Relaxed structures: AuCoAs2

Biaxial strain was applied to AuCoAs2 in the (10-10) plane. Positive strain is tensile. Indices refer to the conventional cell of the ordered crystal (P-3m1). The atoms and the rest of the lattice relaxed, so that the only stress is the imposed one.

AuCoAs2 (P-3m1), relaxed in WC (Quantum ESPRESSO):
{"group": "P-3m1", "cell": {"a": 3.802, "c": 5.255}, "sites": [["As", "2d", "1/3", "2/3", 0.3116], ["Au", "1a", 0, 0, 0], ["Co", "1b", 0, 0, 0.5]]}

AuCoAs2 (P-3m1), relaxed in LAK (VASP):
{"group": "P-3m1", "cell": {"a": 3.867, "c": 5.404}, "sites": [["As", "2d", "1/3", "2/3", 0.321], ["Au", "1a", 0, 0, 0], ["Co", "1b", 0, 0, 0.5]]}

AuCoAs2 (P-3m1), -1.5% biaxial strain in the (10-10) plane, relaxed in PBE (VASP):
{"group": "C2/m", "cell": {"a": 6.814, "b": 3.788, "c": 5.248, "beta": 92.62}, "sites": [["As", "4i", 0.176, 0.5, 0.6856], ["Au", "2a", 0, 0, 0], ["Co", "2c", 0, 0, 0.5]]}

AuCoAs2 (P-3m1), +1.5% biaxial strain in the (10-10) plane, relaxed in PBE (VASP):
{"group": "C2/m", "cell": {"a": 6.543, "b": 3.903, "c": 5.407, "beta": 92.39}, "sites": [["As", "4i", 0.1577, 0.5, 0.3148], ["Au", "2a", 0, 0, 0], ["Co", "2c", 0, 0, 0.5]]}

AuCoAs2 (P-3m1), +3% biaxial strain in the (10-10) plane, relaxed in PBE (VASP):
{"group": "C2/m", "cell": {"a": 6.452, "b": 3.961, "c": 5.491, "beta": 94.62}, "sites": [["As", "4i", 0.149, 0.5, 0.3165], ["Au", "2a", 0, 0, 0], ["Co", "2c", 0, 0, 0.5]]}

AuCoAs2 (P-3m1), +3% biaxial strain in the (10-10) plane, relaxed in WC (Quantum ESPRESSO):
{"group": "C2/m", "cell": {"a": 6.358, "b": 3.915, "c": 5.408, "beta": 92.1}, "sites": [["As", "4i", 0.1548, 0.5, 0.3127], ["Au", "2a", 0, 0, 0], ["Co", "2c", 0, 0, 0.5]]}

AuCoAs2 (P-3m1), +3% biaxial strain in the (10-10) plane, relaxed in LAK (VASP):
{"group": "C2/m", "cell": {"a": 6.561, "b": 3.983, "c": 5.597, "beta": 99.93}, "sites": [["As", "4i", 0.1351, 0.5, 0.3249], ["Au", "2a", 0, 0, 0], ["Co", "2c", 0, 0, 0.5]]}

AuCoAs2 (P-3m1), +3% biaxial strain in the (10-10) plane, other dimensions held, relaxed in PBE (VASP):
{"group": "C2/m", "cell": {"a": 6.661, "b": 3.961, "c": 5.486, "beta": 90.0}, "sites": [["As", "4i", 0.1634, 0.5, 0.3181], ["Au", "2a", 0, 0, 0], ["Co", "2c", 0, 0, 0.5]]}
